Crystal record: H2CuSiO4 (Pm)

This crystal was derived from H2CdSiO4 (Pm; itself made from HInO2 by substitution) by replacing Cd by Cu.

The geometry is from PBEsol (VASP, 520 eV cutoff) under symmetry constraints. Single-point runs followed with r2SCAN+D3(BJ) (VASP). Values from the machine-learned potential MACE-MPA-0 follow a separate relaxation.

Computing times, on virtual CPUs of a shared server
Method | k-points | One run
PBEsol (VASP) | 6×8×5 | 2.6 min on 1 CPU
r2SCAN+D3(BJ) (VASP) | 6×8×5 | 5.8 min on 2 CPUs
MACE-MPA-0 | n/a | under 1 s on 1 CPU
One run is the wall time to compute the 8-atom cell from scratch, at fixed geometry with those k-points, plus any analysis of its bands, orbitals and charges, which differs between methods.

Bulk H2CuSiO4 was computed with parallel spins. At its relaxed geometry under PBEsol, the lower of two antiparallel starts ends within 15 meV per magnetic atom, so the true order is left open.

The crystal is monoclinic (Pm). Its primitive cell in POSCAR format:
H2CuSiO4
1.0
4.4593 0 0.4644
0 2.7355 0
0.5219 0 5.0131
H O Si Cu
2 4 1 1
Direct
0.7351 0 0.5039
0.223 0.5 0.9715
0.4841 0 0.5792
0.4626 0.5 0.1454
0.03 0 0.4214
0.0563 0.5 0.8514
0.2579 0.5 0.4868
0.751 0 0.0044

Property | Method and value
Band gap (eV) | PBEsol gives 0.45, r2SCAN+D3(BJ) gives 1.35
Formation energy (eV/atom) | PBEsol gives −1.583, MACE-MPA-0 gives −1.597
Spin moment per atom (μB) | PBEsol gives 0.12, r2SCAN+D3(BJ) gives 0.12
Volume per atom (Å³) | PBEsol gives 7.56, MACE-MPA-0 gives 7.95

In PBEsol the valence edge is mainly O p and Cu d; the conduction edge is mainly Cu d and O p. Local-orbital PBE in the program CP2K disagrees on the band gap, giving 1.98 eV.

At 0 K, MACE-MPA-0 finds no imaginary vibration in a supercell of 64 atoms.